Relaxed structures: In2Ge2O7

In In2Ge2O7, one In atom in 8 was replaced by Mg or Pb. All runs used one cell of 44 atoms, in which the atoms and the lattice relaxed.

In2Ge2O7 (Fd-3m), relaxed in PBE (GPAW):
{"group": "Fd-3m", "origin": 2, "cell": {"a": 9.872}, "sites": [["Ge", "16d", 0, 0, 0.5], ["In", "16c", 0, 0, 0], ["O", "8a", 0.125, 0.125, 0.125], ["O", "48f", 0.0797, 0.375, 0.875]]}

Mg substituting for In in In2Ge2O7 (Fd-3m), 1 in 8, spin-polarized, relaxed in PBE (GPAW):
{"group": "P2/m", "cell": {"a": 6.967, "b": 6.973, "c": 9.851, "beta": 90.07}, "sites": [["Ge", "1a", 0, 0, 0], ["Ge", "1d", 0.5, 0, 0], ["Ge", "1f", 0, 0.5, 0.5], ["Ge", "1h", 0.5, 0.5, 0.5], ["Ge", "4o", 0.2502, 0.2494, 0.2504], ["In", "1b", 0, 0.5, 0], ["In", "1e", 0.5, 0.5, 0], ["In", "1g", 0.5, 0, 0.5], ["In", "4o", 0.2455, 0.2479, 0.746], ["Mg", "1c", 0, 0, 0.5], ["O", "2m", 0.2449, 0, 0.6204], ["O", "2m", 0.2496, 0, 0.92], ["O", "2m", 0.251, 0, 0.3279], ["O", "2n", 0.2493, 0.5, 0.8726], ["O", "2n", 0.2499, 0.5, 0.5793], ["O", "2n", 0.2508, 0.5, 0.1691], ["O", "4o", 0.0455, 0.205, 0.1247], ["O", "4o", 0.0464, 0.2964, 0.3748], ["O", "4o", 0.4549, 0.205, 0.1247], ["O", "4o", 0.4554, 0.2959, 0.3748]]}

Pb substituting for In in In2Ge2O7 (Fd-3m), 1 in 8, spin-polarized, relaxed in PBE (GPAW):
{"group": "P2/m", "cell": {"a": 7.008, "b": 7.019, "c": 9.921, "beta": 90.23}, "sites": [["Ge", "1a", 0, 0, 0], ["Ge", "1d", 0.5, 0, 0], ["Ge", "1f", 0, 0.5, 0.5], ["Ge", "1h", 0.5, 0.5, 0.5], ["Ge", "4o", 0.2511, 0.2513, 0.2483], ["In", "1b", 0, 0.5, 0], ["In", "1e", 0.5, 0.5, 0], ["In", "1g", 0.5, 0, 0.5], ["In", "4o", 0.2542, 0.2515, 0.7524], ["O", "2m", 0.25, 0, 0.9232], ["O", "2m", 0.2565, 0, 0.3253], ["O", "2m", 0.2663, 0, 0.6342], ["O", "2n", 0.2496, 0.5, 0.8759], ["O", "2n", 0.2504, 0.5, 0.5803], ["O", "2n", 0.251, 0.5, 0.1675], ["O", "4o", 0.0448, 0.2044, 0.1251], ["O", "4o", 0.0457, 0.3007, 0.372], ["O", "4o", 0.452, 0.2973, 0.3753], ["O", "4o", 0.4564, 0.2056, 0.1247], ["Pb", "1c", 0, 0, 0.5]]}
